Relaxed structures: Mg3Y2Cu

In Mg3Y2Cu, one Cu atom in 4 was replaced by Fe, Co or Ag. All runs used one cell of 24 atoms, in which the atoms and the lattice relaxed.

Mg3Y2Cu (R-3m), relaxed in r2SCAN:
{"group": "R-3m", "cell": {"a": 5.851, "c": 14.118}, "sites": [["Cu", "3a", 0, 0, 0], ["Mg", "9d", 0, 0.5, 0.5], ["Y", "6c", 0, 0, 0.3732]]}

Mg3Y2Cu (R-3m), relaxed in PBEsol:
{"group": "R-3m", "cell": {"a": 5.806, "c": 13.916}, "sites": [["Cu", "3a", 0, 0, 0], ["Mg", "9d", 0, 0.5, 0.5], ["Y", "6c", 0, 0, 0.3731]]}

Fe substituting for Cu in Mg3Y2Cu (R-3m), 1 in 4, spin-polarized, relaxed in r2SCAN:
{"group": "C2/m", "cell": {"a": 11.619, "b": 11.712, "c": 8.252, "beta": 90.72}, "sites": [["Cu", "2c", 0, 0, 0.5], ["Cu", "4e", 0.25, 0.25, 0], ["Fe", "2d", 0, 0.5, 0.5], ["Mg", "4g", 0, 0.2499, 0], ["Mg", "4i", 0.247, 0, 0.498], ["Mg", "8j", 0.1251, 0.1248, 0.7505], ["Mg", "8j", 0.1274, 0.3745, 0.753], ["Y", "4i", 0.1248, 0, 0.1241], ["Y", "4i", 0.1271, 0.5, 0.1292], ["Y", "8j", 0.1216, 0.2505, 0.3738]]}

Fe substituting for Cu in Mg3Y2Cu (R-3m), 1 in 4, spin-polarized, relaxed in PBEsol:
24
Lattice="-5.7992 3.3478 -4.6462 5.7996 3.3482 -4.6463 -0.0002 -6.695 -4.6455" pbc="T T T"
Mg -0.003 -1.674 -11.597
Mg -1.452 0.836 -11.598
Mg 1.447 0.836 -11.598
Y -2.937 -1.694 -9.842
Y 2.933 -1.695 -9.842
Y -0.003 3.389 -9.843
Cu 2.897 1.673 -9.295
Y -0.003 0 -8.721
Mg -1.452 -2.51 -6.972
Mg 1.446 -2.51 -6.972
Mg -2.9 -0.001 -6.972
Mg 2.895 -0.001 -6.972
Mg -1.451 2.508 -6.972
Mg 1.446 2.508 -6.972
Y -0.003 -0.001 -5.223
Fe 5.796 3.345 -4.65
Cu 2.898 -1.675 -4.649
Cu -0.003 3.346 -4.649
Y -0.003 -3.39 -4.101
Y -2.939 1.694 -4.102
Y 2.933 1.693 -4.102
Mg -1.453 -0.838 -2.347
Mg 1.447 -0.838 -2.347
Mg -0.003 1.671 -2.345

Co substituting for Cu in Mg3Y2Cu (R-3m), 1 in 4, relaxed in r2SCAN:
24
Lattice="-5.8317 3.3532 -4.7095 5.8437 3.3739 -4.7095 -0.0119 -6.727 -4.7095" pbc="T T T"
Mg -0.036 -1.662 -11.783
Mg 1.445 0.847 -11.739
Y -3.047 -1.746 -9.97
Y 2.913 -1.693 -9.963
Y -0.022 3.389 -9.963
Cu 0.027 -3.374 -9.4
Co -5.528 -3.179 -9.398
Cu 2.866 1.668 -9.411
Y -0.034 -0.007 -8.839
Mg 4.363 -2.534 -7.073
Mg 2.903 0.008 -7.059
Mg 1.447 2.53 -7.059
Mg -0.044 -5.056 -7.045
Mg -1.473 -2.522 -7.046
Mg 1.445 -2.515 -7.04
Mg -2.932 0.005 -7.046
Mg -1.467 2.528 -7.04
Mg 4.372 2.537 -7.036
Y -0.035 -0.007 -5.258
Cu 2.912 -1.623 -4.691
Y -0.02 -3.486 -4.129
Y -3.04 1.745 -4.129
Y 2.875 1.673 -4.144
Mg 1.42 -0.844 -2.336

Co substituting for Cu in Mg3Y2Cu (R-3m), 1 in 4, relaxed in PBEsol:
24
Lattice="-5.7942 3.3239 -4.6442 5.808 3.3533 -4.6403 -0.0185 -6.6799 -4.6442" pbc="T T T"
Mg -0.049 -1.65 -11.635
Mg 1.437 0.843 -11.55
Y -3.023 -1.733 -9.832
Y 2.862 -1.67 -9.822
Y -0.026 3.333 -9.822
Cu 0.036 -3.341 -9.268
Co -5.414 -3.113 -9.266
Cu 2.835 1.65 -9.276
Y -0.049 -0.015 -8.711
Mg 4.33 -2.522 -6.991
Mg 2.885 0.007 -6.965
Mg 1.437 2.514 -6.965
Mg -1.466 -2.508 -6.943
Mg 1.433 -2.499 -6.933
Mg -2.916 0.003 -6.943
Mg -1.459 2.51 -6.933
Mg 4.343 2.52 -6.921
Y -0.046 -0.014 -5.185
Cu 2.908 -1.603 -4.624
Y -0.014 -3.488 -4.068
Y 2.82 1.641 -4.091
Y -3.039 1.751 -4.068
Mg 1.405 -0.844 -2.309
Mg -0.04 1.658 -2.309

Ag substituting for Cu in Mg3Y2Cu (R-3m), 1 in 4, relaxed in r2SCAN:
{"group": "R-3m", "cell": {"a": 11.743, "c": 14.166}, "sites": [["Ag", "3a", 0, 0, 0], ["Cu", "9e", 0, 0.5, 0], ["Mg", "18g", 0, 0.2499, 0.5], ["Mg", "18h", 0.084, 0.1679, 0.1692], ["Y", "6c", 0, 0, 0.3742], ["Y", "18h", 0.002, 0.501, 0.3732]]}

Ag substituting for Cu in Mg3Y2Cu (R-3m), 1 in 4, relaxed in PBEsol:
{"group": "R-3m", "cell": {"a": 11.648, "c": 13.968}, "sites": [["Ag", "3a", 0, 0, 0], ["Cu", "9e", 0, 0.5, 0], ["Mg", "18g", 0, 0.2499, 0.5], ["Mg", "18h", 0.0839, 0.1679, 0.1692], ["Y", "6c", 0, 0, 0.3741], ["Y", "18h", 0.0019, 0.5009, 0.373]]}
